Relaxed structures: C7H5IO2

In C7H5IO2, every I atom was replaced by F, Cl, Br or At. Each began in the structure of C7H5IO2, and the atoms and the lattice relaxed within its symmetry.

C7H5IO2 (P21), relaxed in HSE06+D3 (VASP):
{"group": "P2_1", "cell": {"a": 4.202, "b": 5.93, "c": 14.55, "beta": 93.34}, "sites": [["C", "2a", 0.138, 0.559, 0.7173], ["C", "2a", 0.1924, 0.6454, 0.6325], ["C", "2a", 0.2358, 0.6406, 0.8051], ["C", "2a", 0.3643, 0.839, 0.6048], ["C", "2a", 0.4052, 0.8334, 0.8258], ["C", "2a", 0.476, 0.4908, 0.2348], ["C", "2a", 0.4871, 0.4995, 0.3295], ["H", "2a", 0.002, 0.9056, 0.2851], ["H", "2a", 0.0902, 0.5496, 0.5745], ["H", "2a", 0.349, 0.6311, 0.2019], ["H", "2a", 0.3794, 0.695, 0.4326], ["H", "2a", 0.4555, 0.8723, 0.898], ["I", "2a", 0.1012, 0.4446, 0.9164], ["O", "2a", 0.3414, 0.6732, 0.3649], ["O", "2a", 0.3944, 0.8803, 0.5214]]}

C7H5IO2 (P21), relaxed in r2SCAN+D3(BJ) (our DFT code):
{"group": "P2_1", "cell": {"a": 4.077, "b": 5.89, "c": 14.615, "beta": 91.88}, "sites": [["C", "2a", 0.1427, 0.555, 0.7197], ["C", "2a", 0.1941, 0.6434, 0.6344], ["C", "2a", 0.2432, 0.6385, 0.8059], ["C", "2a", 0.3671, 0.8401, 0.6057], ["C", "2a", 0.4136, 0.8348, 0.8259], ["C", "2a", 0.4681, 0.4948, 0.2352], ["C", "2a", 0.4805, 0.5021, 0.3298], ["H", "2a", 0.0025, 0.399, 0.7187], ["H", "2a", 0.0895, 0.5461, 0.5775], ["H", "2a", 0.3405, 0.6377, 0.2036], ["H", "2a", 0.374, 0.6934, 0.4343], ["H", "2a", 0.464, 0.8742, 0.8974], ["I", "2a", 0.1056, 0.4384, 0.9188], ["O", "2a", 0.3334, 0.6775, 0.3667], ["O", "2a", 0.3948, 0.8845, 0.5224]]}

C7H5IO2 (P21), relaxed in r2SCAN+rVV10 (our DFT code):
{"group": "P2_1", "cell": {"a": 4.03, "b": 5.857, "c": 14.674, "beta": 91.42}, "sites": [["C", "2a", 0.1488, 0.5527, 0.7213], ["C", "2a", 0.1967, 0.6408, 0.636], ["C", "2a", 0.2508, 0.6384, 0.8068], ["C", "2a", 0.3687, 0.8394, 0.6062], ["C", "2a", 0.4206, 0.8373, 0.8257], ["C", "2a", 0.462, 0.4973, 0.2362], ["C", "2a", 0.4751, 0.5028, 0.3304], ["H", "2a", 0.0095, 0.3946, 0.7211], ["H", "2a", 0.0903, 0.5417, 0.5798], ["H", "2a", 0.3343, 0.6423, 0.2053], ["H", "2a", 0.3691, 0.6934, 0.4353], ["H", "2a", 0.4716, 0.8782, 0.8968], ["I", "2a", 0.1115, 0.438, 0.9197], ["O", "2a", 0.3264, 0.6784, 0.3681], ["O", "2a", 0.3931, 0.8842, 0.5231]]}

C7H5FO2 (P21), relaxed in HSE06+D3 (VASP):
{"group": "P2_1", "cell": {"a": 3.823, "b": 6.135, "c": 12.595, "beta": 90.63}, "sites": [["C", "2a", 0.1166, 0.5529, 0.7473], ["C", "2a", 0.1715, 0.6448, 0.6503], ["C", "2a", 0.2099, 0.6321, 0.8472], ["C", "2a", 0.3475, 0.8405, 0.6205], ["C", "2a", 0.3684, 0.8228, 0.8749], ["C", "2a", 0.4824, 0.9987, 0.6975], ["C", "2a", 0.4845, 0.9861, 0.8067], ["F", "2a", 0.1206, 0.4983, 0.9292], ["H", "2a", 0.0201, 0.8983, 0.2534], ["H", "2a", 0.0725, 0.5533, 0.5827], ["H", "2a", 0.3957, 0.6258, 0.1546], ["H", "2a", 0.4011, 0.694, 0.4208], ["H", "2a", 0.4087, 0.8511, 0.959], ["O", "2a", 0.3735, 0.6759, 0.3427], ["O", "2a", 0.3915, 0.8849, 0.5244]]}

C7H5FO2 (P21), relaxed in rVV10 (our DFT code):
{"group": "P2_1", "cell": {"a": 3.704, "b": 6.191, "c": 12.579, "beta": 90.24}, "sites": [["C", "2a", 0.115, 0.9493, 0.2502], ["C", "2a", 0.1681, 0.8557, 0.3484], ["C", "2a", 0.2102, 0.8692, 0.1503], ["C", "2a", 0.3453, 0.6586, 0.3787], ["C", "2a", 0.3689, 0.677, 0.1219], ["C", "2a", 0.4825, 0.5004, 0.3012], ["C", "2a", 0.4853, 0.5126, 0.1907], ["F", "2a", 0.1202, 0.0051, 0.0663], ["H", "2a", 0.0212, 0.6053, 0.7496], ["H", "2a", 0.0684, 0.9476, 0.4163], ["H", "2a", 0.3944, 0.8724, 0.8481], ["H", "2a", 0.3979, 0.805, 0.5786], ["H", "2a", 0.4075, 0.6496, 0.0373], ["O", "2a", 0.3698, 0.8213, 0.658], ["O", "2a", 0.3884, 0.6116, 0.4762]]}

C7H5FO2 (P21), relaxed in r2SCAN+D3(BJ) (our DFT code):
{"group": "P2_1", "cell": {"a": 3.7, "b": 6.121, "c": 12.68, "beta": 91.09}, "sites": [["C", "2a", 0.1209, 0.9495, 0.2492], ["C", "2a", 0.1752, 0.8582, 0.3467], ["C", "2a", 0.2142, 0.8672, 0.1511], ["C", "2a", 0.3504, 0.6602, 0.3784], ["C", "2a", 0.3752, 0.6741, 0.1252], ["C", "2a", 0.4908, 0.5008, 0.3033], ["C", "2a", 0.4939, 0.511, 0.1944], ["F", "2a", 0.1209, 0.9991, 0.0683], ["H", "2a", 0.0151, 0.6061, 0.7521], ["H", "2a", 0.0768, 0.9522, 0.4127], ["H", "2a", 0.3841, 0.8698, 0.8425], ["H", "2a", 0.394, 0.8102, 0.5771], ["H", "2a", 0.4138, 0.645, 0.042], ["O", "2a", 0.3617, 0.8235, 0.6546], ["O", "2a", 0.3903, 0.6138, 0.4742]]}

C7H5FO2 (P21), relaxed in r2SCAN+rVV10 (our DFT code):
{"group": "P2_1", "cell": {"a": 3.659, "b": 6.123, "c": 12.645, "beta": 91.03}, "sites": [["C", "2a", 0.1183, 0.95, 0.2484], ["C", "2a", 0.172, 0.8586, 0.3463], ["C", "2a", 0.2125, 0.8674, 0.1501], ["C", "2a", 0.3482, 0.6602, 0.378], ["C", "2a", 0.3741, 0.6739, 0.1239], ["C", "2a", 0.4884, 0.5002, 0.3026], ["C", "2a", 0.4921, 0.5102, 0.1933], ["F", "2a", 0.1193, 0.9996, 0.0669], ["H", "2a", 0.0184, 0.6069, 0.7528], ["H", "2a", 0.0734, 0.9529, 0.4127], ["H", "2a", 0.3854, 0.8686, 0.8439], ["H", "2a", 0.3958, 0.8107, 0.5773], ["H", "2a", 0.4132, 0.6452, 0.0404], ["O", "2a", 0.3636, 0.8227, 0.6551], ["O", "2a", 0.3887, 0.6133, 0.4741]]}

C7H5ClO2 (P21), relaxed in HSE06+D3 (VASP):
{"group": "P2_1", "cell": {"a": 3.904, "b": 6.072, "c": 13.62, "beta": 91.19}, "sites": [["C", "2a", 0.1253, 0.5551, 0.7314], ["C", "2a", 0.179, 0.6452, 0.6412], ["C", "2a", 0.2202, 0.6344, 0.8248], ["C", "2a", 0.3532, 0.84, 0.6119], ["C", "2a", 0.3826, 0.8283, 0.8474], ["C", "2a", 0.4935, 0.0001, 0.6822], ["C", "2a", 0.4989, 0.9894, 0.7833], ["Cl", "2a", 0.108, 0.4676, 0.9223], ["H", "2a", 0.0122, 0.9005, 0.2702], ["H", "2a", 0.0784, 0.5512, 0.5794], ["H", "2a", 0.379, 0.6299, 0.1813], ["H", "2a", 0.3929, 0.696, 0.4277], ["H", "2a", 0.4289, 0.8621, 0.9247], ["O", "2a", 0.3613, 0.6764, 0.3555], ["O", "2a", 0.3903, 0.8833, 0.5228]]}

C7H5ClO2 (P21), relaxed in r2SCAN+D3(BJ) (our DFT code):
{"group": "P2_1", "cell": {"a": 3.77, "b": 6.054, "c": 13.664, "beta": 90.7}, "sites": [["C", "2a", 0.1232, 0.9475, 0.2657], ["C", "2a", 0.1774, 0.8565, 0.3564], ["C", "2a", 0.2182, 0.8663, 0.1738], ["C", "2a", 0.3538, 0.6591, 0.3869], ["C", "2a", 0.3823, 0.6702, 0.1518], ["C", "2a", 0.4968, 0.4982, 0.3178], ["C", "2a", 0.4991, 0.0077, 0.7834], ["Cl", "2a", 0.1, 0.0352, 0.0745], ["H", "2a", 0.0153, 0.6039, 0.7341], ["H", "2a", 0.0765, 0.9517, 0.4173], ["H", "2a", 0.3765, 0.8656, 0.8175], ["H", "2a", 0.3881, 0.8072, 0.5709], ["H", "2a", 0.427, 0.6365, 0.0751], ["O", "2a", 0.3546, 0.8212, 0.6429], ["O", "2a", 0.3919, 0.6138, 0.4759]]}

C7H5ClO2 (P21), relaxed in r2SCAN+rVV10 (our DFT code):
{"group": "P2_1", "cell": {"a": 3.714, "b": 6.032, "c": 13.723, "beta": 90.99}, "sites": [["C", "2a", 0.1256, 0.9498, 0.2642], ["C", "2a", 0.1774, 0.8594, 0.355], ["C", "2a", 0.2206, 0.8659, 0.1731], ["C", "2a", 0.3527, 0.6604, 0.3862], ["C", "2a", 0.3828, 0.6672, 0.152], ["C", "2a", 0.4972, 0.4974, 0.3181], ["C", "2a", 0.4993, 0.0046, 0.7827], ["Cl", "2a", 0.1029, 0.0345, 0.0736], ["H", "2a", 0.011, 0.6083, 0.7363], ["H", "2a", 0.0762, 0.9568, 0.4152], ["H", "2a", 0.3779, 0.8601, 0.8162], ["H", "2a", 0.3865, 0.8092, 0.5699], ["H", "2a", 0.4274, 0.6316, 0.0757], ["O", "2a", 0.3533, 0.8202, 0.6417], ["O", "2a", 0.3889, 0.6152, 0.4751]]}

C7H5BrO2 (P21), relaxed in HSE06+D3 (VASP):
{"group": "P2_1", "cell": {"a": 4.03, "b": 6.039, "c": 13.955, "beta": 92.96}, "sites": [["Br", "2a", 0.0976, 0.4572, 0.9192], ["C", "2a", 0.1248, 0.5578, 0.7238], ["C", "2a", 0.1817, 0.6456, 0.6359], ["C", "2a", 0.2197, 0.6382, 0.8153], ["C", "2a", 0.3567, 0.8388, 0.6082], ["C", "2a", 0.3844, 0.8308, 0.8385], ["C", "2a", 0.4968, 0.9994, 0.6776], ["C", "2a", 0.4974, 0.4899, 0.2237], ["H", "2a", 0.0151, 0.9047, 0.2789], ["H", "2a", 0.0812, 0.5513, 0.5749], ["H", "2a", 0.3745, 0.6302, 0.1887], ["H", "2a", 0.3903, 0.6949, 0.4291], ["H", "2a", 0.431, 0.8665, 0.9141], ["O", "2a", 0.3581, 0.6742, 0.3583], ["O", "2a", 0.3951, 0.8801, 0.5216]]}

C7H5BrO2 (P21), relaxed in rVV10 (our DFT code):
{"group": "P2_1", "cell": {"a": 3.858, "b": 6.049, "c": 13.931, "beta": 90.54}, "sites": [["Br", "2a", 0.0934, 0.4453, 0.9263], ["C", "2a", 0.1253, 0.5528, 0.7286], ["C", "2a", 0.178, 0.6455, 0.6394], ["C", "2a", 0.2225, 0.6339, 0.8195], ["C", "2a", 0.3537, 0.8433, 0.6104], ["C", "2a", 0.3882, 0.8295, 0.8425], ["C", "2a", 0.4919, 0.4922, 0.2208], ["C", "2a", 0.4984, 0.5028, 0.3206], ["H", "2a", 0.014, 0.8965, 0.2729], ["H", "2a", 0.0747, 0.5506, 0.5788], ["H", "2a", 0.3665, 0.6338, 0.1864], ["H", "2a", 0.3817, 0.6987, 0.43], ["H", "2a", 0.4348, 0.8642, 0.9183], ["O", "2a", 0.347, 0.6807, 0.3583], ["O", "2a", 0.3879, 0.8898, 0.5222]]}

C7H5BrO2 (P21), relaxed in r2SCAN+rVV10 (our DFT code):
{"group": "P2_1", "cell": {"a": 3.809, "b": 5.986, "c": 14.045, "beta": 90.3}, "sites": [["Br", "2a", 0.0987, 0.0496, 0.0752], ["C", "2a", 0.1296, 0.9486, 0.2702], ["C", "2a", 0.181, 0.8582, 0.3589], ["C", "2a", 0.2264, 0.8644, 0.1812], ["C", "2a", 0.3558, 0.6594, 0.3892], ["C", "2a", 0.3906, 0.6664, 0.1601], ["C", "2a", 0.4907, 0.0041, 0.776], ["C", "2a", 0.4967, 0.9968, 0.6776], ["H", "2a", 0.008, 0.6068, 0.7297], ["H", "2a", 0.0787, 0.9555, 0.4179], ["H", "2a", 0.3672, 0.8599, 0.8089], ["H", "2a", 0.3826, 0.8074, 0.5683], ["H", "2a", 0.4366, 0.6296, 0.0856], ["O", "2a", 0.3473, 0.8199, 0.6385], ["O", "2a", 0.3898, 0.6139, 0.4759]]}

C7H5AtO2 (P21), relaxed in rVV10 (our DFT code):
{"group": "P2_1", "cell": {"a": 4.165, "b": 5.877, "c": 14.757, "beta": 92.62}, "sites": [["At", "2a", 0.099, 0.4226, 0.9219], ["C", "2a", 0.1396, 0.5556, 0.7175], ["C", "2a", 0.1895, 0.6448, 0.6325], ["C", "2a", 0.2425, 0.6387, 0.8035], ["C", "2a", 0.3623, 0.8421, 0.6045], ["C", "2a", 0.415, 0.8341, 0.8242], ["C", "2a", 0.4669, 0.4945, 0.2365], ["C", "2a", 0.4813, 0.5028, 0.3307], ["H", "2a", 0.0017, 0.8996, 0.2844], ["H", "2a", 0.083, 0.5483, 0.5754], ["H", "2a", 0.3372, 0.6369, 0.2043], ["H", "2a", 0.3706, 0.6986, 0.4345], ["H", "2a", 0.4677, 0.873, 0.8957], ["O", "2a", 0.3314, 0.6795, 0.3666], ["O", "2a", 0.3874, 0.8882, 0.5212]]}

C7H5AtO2 (P21), relaxed in r2SCAN+D3(BJ) (our DFT code):
{"group": "P2_1", "cell": {"a": 4.2, "b": 5.747, "c": 14.955, "beta": 91.58}, "sites": [["At", "2a", 0.1107, 0.4311, 0.9196], ["C", "2a", 0.1514, 0.5549, 0.7187], ["C", "2a", 0.2003, 0.6418, 0.6347], ["C", "2a", 0.2573, 0.6403, 0.8021], ["C", "2a", 0.3731, 0.8398, 0.6048], ["C", "2a", 0.434, 0.8368, 0.82], ["C", "2a", 0.4475, 0.4963, 0.2411], ["C", "2a", 0.4661, 0.5028, 0.3335], ["H", "2a", 0.0083, 0.3984, 0.7188], ["H", "2a", 0.0919, 0.5429, 0.5799], ["H", "2a", 0.3149, 0.64, 0.2113], ["H", "2a", 0.3632, 0.6941, 0.4367], ["H", "2a", 0.49, 0.8775, 0.8895], ["O", "2a", 0.317, 0.6778, 0.371], ["O", "2a", 0.3935, 0.8851, 0.5233]]}

C7H5AtO2 (P21), relaxed in r2SCAN+rVV10 (our DFT code):
{"group": "P2_1", "cell": {"a": 4.14, "b": 5.767, "c": 14.9, "beta": 91.28}, "sites": [["At", "2a", 0.1093, 0.4276, 0.9203], ["C", "2a", 0.1497, 0.5538, 0.7192], ["C", "2a", 0.1974, 0.6418, 0.6348], ["C", "2a", 0.256, 0.6388, 0.8029], ["C", "2a", 0.3704, 0.8405, 0.6049], ["C", "2a", 0.4308, 0.8365, 0.8209], ["C", "2a", 0.4517, 0.4971, 0.2404], ["C", "2a", 0.469, 0.5036, 0.3331], ["H", "2a", 0.0071, 0.3963, 0.7192], ["H", "2a", 0.0886, 0.5431, 0.5798], ["H", "2a", 0.3202, 0.6417, 0.2104], ["H", "2a", 0.365, 0.6961, 0.4368], ["H", "2a", 0.4863, 0.877, 0.8908], ["O", "2a", 0.3198, 0.6795, 0.3707], ["O", "2a", 0.3918, 0.8862, 0.523]]}
